Crystal record: Cd5Zn3S7Se (P3m1)

The starting structure is that of CdS (P6_3mc), with 3/8 of the Cd replaced by Zn and 1/8 of the S replaced by Se in one ordered arrangement.

PBE: plane-wave DFT (VASP), gave the structure
HSE06@PBE: hybrid DFT (GPAW), at the PBE geometry
PET-OMat-S: machine-learned potential, relaxed for itself
r2SCAN: meta-GGA DFT (GPAW), at the PBE geometry

Computing times, on virtual CPUs of a shared server
Method | k-points | One run
PBE (VASP) | 9×9×1 | not given
r2SCAN (GPAW) | 9×9×1 | 23 min on 8 CPUs
HSE06@PBE (GPAW) | 5×5×1 | 4.3 min on 6 CPUs
PET-OMat-S | n/a | under 1 s on 1 CPU
One run is the wall time to compute the 16-atom cell from scratch, at fixed geometry with those k-points, plus any analysis of its bands, orbitals and charges, which differs between methods.

The formation energy's elemental references include the S8 molecule.

Band gap (eV): PBE gives 0.67, HSE06@PBE gives 1.50, r2SCAN gives 1.10
Formation energy (eV/atom): PBE gives −0.654, PET-OMat-S gives −0.668
Volume per atom (Å³): PBE gives 24.26, PET-OMat-S gives 24.32
Bulk modulus (GPa): PET-OMat-S gives 55
Harmonic-mean electron mass (m_e): PBE gives 0.124
Harmonic-mean hole mass (m_e): PBE gives 0.46

In PBE the gap is direct; the valence edge is mainly Se p; the conduction edge is mainly S s, Cd s and Zn s.

At 0 K, PET-OMat-S finds no imaginary vibration in a supercell of 64 atoms.

The crystal is trigonal (P3m1). Its primitive cell in POSCAR format:
Cd5Zn3S7Se
1.0
4.0761 0 0
-2.038 3.53 0
0 0 26.9792
S Zn Se Cd
7 3 1 5
Direct
0 0 0.2096
0.6667 0.3333 0.0969
0 0 0.4693
0.6667 0.3333 0.3393
0 0 0.7298
0.6667 0.3333 0.5993
0.6667 0.3333 0.8431
0 0 0.1224
0 0 0.8681
0.6667 0.3333 0.7555
0 0 0.9599
0.6667 0.3333 0.0022
0 0 0.3746
0.6667 0.3333 0.2446
0 0 0.6347
0.6667 0.3333 0.5046